Relaxed structures: VTiCN

In VTiCN, every V atom was replaced by Nb, Mo or Hf. Each began in the structure of VTiCN, and the atoms and the lattice relaxed within its symmetry.

VTiCN (P2/m), relaxed in AM05 (VASP):
{"group": "P2/m", "cell": {"a": 5.106, "b": 2.947, "c": 5.107, "beta": 109.56}, "sites": [["C", "2n", 0.2527, 0.5, 0.2579], ["N", "2m", 0.249, 0, 0.7464], ["Ti", "1a", 0, 0, 0], ["Ti", "1e", 0.5, 0.5, 0], ["V", "1f", 0, 0.5, 0.5], ["V", "1g", 0.5, 0, 0.5]]}

VTiCN (P2/m), relaxed in r2SCAN (our DFT code):
{"group": "P2/m", "cell": {"a": 5.14, "b": 2.967, "c": 5.141, "beta": 109.58}, "sites": [["C", "2n", 0.2527, 0.5, 0.2578], ["N", "2m", 0.2495, 0, 0.7476], ["Ti", "1a", 0, 0, 0], ["Ti", "1e", 0.5, 0.5, 0], ["V", "1f", 0, 0.5, 0.5], ["V", "1g", 0.5, 0, 0.5]]}

VTiCN (P2/m), relaxed in HSE06 (our DFT code):
{"group": "P2/m", "cell": {"a": 5.101, "b": 2.947, "c": 5.103, "beta": 109.56}, "sites": [["C", "2n", 0.2527, 0.5, 0.2581], ["N", "2m", 0.2499, 0, 0.7484], ["Ti", "1a", 0, 0, 0], ["Ti", "1e", 0.5, 0.5, 0], ["V", "1f", 0, 0.5, 0.5], ["V", "1g", 0.5, 0, 0.5]]}

VTiCN (P2/m), relaxed in HISS (our DFT code):
{"group": "P2/m", "cell": {"a": 5.079, "b": 2.937, "c": 5.081, "beta": 109.51}, "sites": [["C", "2n", 0.2525, 0.5, 0.2586], ["N", "2m", 0.2512, 0, 0.7503], ["Ti", "1a", 0, 0, 0], ["Ti", "1e", 0.5, 0.5, 0], ["V", "1f", 0, 0.5, 0.5], ["V", "1g", 0.5, 0, 0.5]]}

NbTiCN (P2/m), relaxed in r2SCAN (our DFT code):
{"group": "P2/m", "cell": {"a": 5.34, "b": 3.08, "c": 5.359, "beta": 109.39}, "sites": [["C", "2n", 0.2468, 0.5, 0.2413], ["N", "2m", 0.2545, 0, 0.7616], ["Nb", "1f", 0, 0.5, 0.5], ["Nb", "1g", 0.5, 0, 0.5], ["Ti", "1a", 0, 0, 0], ["Ti", "1e", 0.5, 0.5, 0]]}

NbTiCN (P2/m), relaxed in HSE06 (our DFT code):
{"group": "P2/m", "cell": {"a": 5.301, "b": 3.061, "c": 5.333, "beta": 109.51}, "sites": [["C", "2n", 0.2463, 0.5, 0.24], ["N", "2m", 0.2553, 0, 0.7632], ["Nb", "1f", 0, 0.5, 0.5], ["Nb", "1g", 0.5, 0, 0.5], ["Ti", "1a", 0, 0, 0], ["Ti", "1e", 0.5, 0.5, 0]]}

NbTiCN (P2/m), relaxed in HISS (our DFT code):
{"group": "P2/m", "cell": {"a": 5.284, "b": 3.049, "c": 5.321, "beta": 109.45}, "sites": [["C", "2n", 0.2462, 0.5, 0.2397], ["N", "2m", 0.2559, 0, 0.7642], ["Nb", "1f", 0, 0.5, 0.5], ["Nb", "1g", 0.5, 0, 0.5], ["Ti", "1a", 0, 0, 0], ["Ti", "1e", 0.5, 0.5, 0]]}

MoTiCN (P2/m), unstable to distortion according to a learned potential, relaxed in r2SCAN (our DFT code):
{"group": "P2/m", "cell": {"a": 5.253, "b": 3.033, "c": 5.298, "beta": 109.43}, "sites": [["C", "2n", 0.2479, 0.5, 0.2443], ["Mo", "1f", 0, 0.5, 0.5], ["Mo", "1g", 0.5, 0, 0.5], ["N", "2m", 0.2556, 0, 0.7633], ["Ti", "1a", 0, 0, 0], ["Ti", "1e", 0.5, 0.5, 0]]}

MoTiCN (P2/m), unstable to distortion according to a learned potential, relaxed in HSE06 (our DFT code):
{"group": "P2/m", "cell": {"a": 5.219, "b": 3.006, "c": 5.268, "beta": 109.38}, "sites": [["C", "2n", 0.2476, 0.5, 0.2429], ["Mo", "1f", 0, 0.5, 0.5], ["Mo", "1g", 0.5, 0, 0.5], ["N", "2m", 0.2568, 0, 0.7659], ["Ti", "1a", 0, 0, 0], ["Ti", "1e", 0.5, 0.5, 0]]}

MoTiCN (P2/m), unstable to distortion according to a learned potential, relaxed in HISS (our DFT code):
{"group": "P2/m", "cell": {"a": 5.197, "b": 2.989, "c": 5.261, "beta": 109.28}, "sites": [["C", "2n", 0.2474, 0.5, 0.2423], ["Mo", "1f", 0, 0.5, 0.5], ["Mo", "1g", 0.5, 0, 0.5], ["N", "2m", 0.258, 0, 0.7684], ["Ti", "1a", 0, 0, 0], ["Ti", "1e", 0.5, 0.5, 0]]}

HfTiCN (P2/m), relaxed in AM05 (VASP):
{"group": "P2/m", "cell": {"a": 5.376, "b": 3.121, "c": 5.407, "beta": 109.54}, "sites": [["C", "2n", 0.2363, 0.5, 0.2455], ["Hf", "1e", 0.5, 0.5, 0], ["Hf", "1g", 0.5, 0, 0.5], ["N", "2m", 0.2427, 0, 0.748], ["Ti", "1a", 0, 0, 0], ["Ti", "1f", 0, 0.5, 0.5]]}

HfTiCN (P2/m), relaxed in r2SCAN (our DFT code):
{"group": "P2/m", "cell": {"a": 5.421, "b": 3.147, "c": 5.45, "beta": 109.54}, "sites": [["C", "2n", 0.2371, 0.5, 0.2457], ["Hf", "1e", 0.5, 0.5, 0], ["Hf", "1g", 0.5, 0, 0.5], ["N", "2m", 0.2427, 0, 0.7481], ["Ti", "1a", 0, 0, 0], ["Ti", "1f", 0, 0.5, 0.5]]}

HfTiCN (P2/m), relaxed in HSE06 (our DFT code):
{"group": "P2/m", "cell": {"a": 5.405, "b": 3.137, "c": 5.431, "beta": 109.54}, "sites": [["C", "2n", 0.2351, 0.5, 0.2452], ["Hf", "1e", 0.5, 0.5, 0], ["Hf", "1g", 0.5, 0, 0.5], ["N", "2m", 0.2405, 0, 0.7472], ["Ti", "1a", 0, 0, 0], ["Ti", "1f", 0, 0.5, 0.5]]}

HfTiCN (P2/m), relaxed in HISS (our DFT code):
{"group": "P2/m", "cell": {"a": 5.391, "b": 3.128, "c": 5.415, "beta": 109.55}, "sites": [["C", "2n", 0.2348, 0.5, 0.2451], ["Hf", "1e", 0.5, 0.5, 0], ["Hf", "1g", 0.5, 0, 0.5], ["N", "2m", 0.2403, 0, 0.7472], ["Ti", "1a", 0, 0, 0], ["Ti", "1f", 0, 0.5, 0.5]]}

NbTiCN (P2/m), held on the lattice of VTiCN, relaxed in PBEsol (our DFT code):
{"group": "P2/m", "cell": {"a": 5.104, "b": 2.946, "c": 5.105, "beta": 109.57}, "sites": [["C", "2n", 0.2456, 0.5, 0.2376], ["N", "2m", 0.2551, 0, 0.7641], ["Nb", "1f", 0, 0.5, 0.5], ["Nb", "1g", 0.5, 0, 0.5], ["Ti", "1a", 0, 0, 0], ["Ti", "1e", 0.5, 0.5, 0]]}

NbTiCN (P2/m), held on the lattice of VTiCN, relaxed in r2SCAN (our DFT code):
{"group": "P2/m", "cell": {"a": 5.14, "b": 2.967, "c": 5.141, "beta": 109.58}, "sites": [["C", "2n", 0.2458, 0.5, 0.2383], ["N", "2m", 0.2553, 0, 0.7643], ["Nb", "1f", 0, 0.5, 0.5], ["Nb", "1g", 0.5, 0, 0.5], ["Ti", "1a", 0, 0, 0], ["Ti", "1e", 0.5, 0.5, 0]]}

NbTiCN (P2/m), held on the lattice of VTiCN, relaxed in HSE06 (our DFT code):
{"group": "P2/m", "cell": {"a": 5.101, "b": 2.947, "c": 5.103, "beta": 109.55}, "sites": [["C", "2n", 0.2455, 0.5, 0.2372], ["N", "2m", 0.2558, 0, 0.7653], ["Nb", "1f", 0, 0.5, 0.5], ["Nb", "1g", 0.5, 0, 0.5], ["Ti", "1a", 0, 0, 0], ["Ti", "1e", 0.5, 0.5, 0]]}

NbTiCN (P2/m), held on the lattice of VTiCN, relaxed in HISS (our DFT code):
{"group": "P2/m", "cell": {"a": 5.079, "b": 2.937, "c": 5.081, "beta": 109.51}, "sites": [["C", "2n", 0.2454, 0.5, 0.237], ["N", "2m", 0.2561, 0, 0.7659], ["Nb", "1f", 0, 0.5, 0.5], ["Nb", "1g", 0.5, 0, 0.5], ["Ti", "1a", 0, 0, 0], ["Ti", "1e", 0.5, 0.5, 0]]}
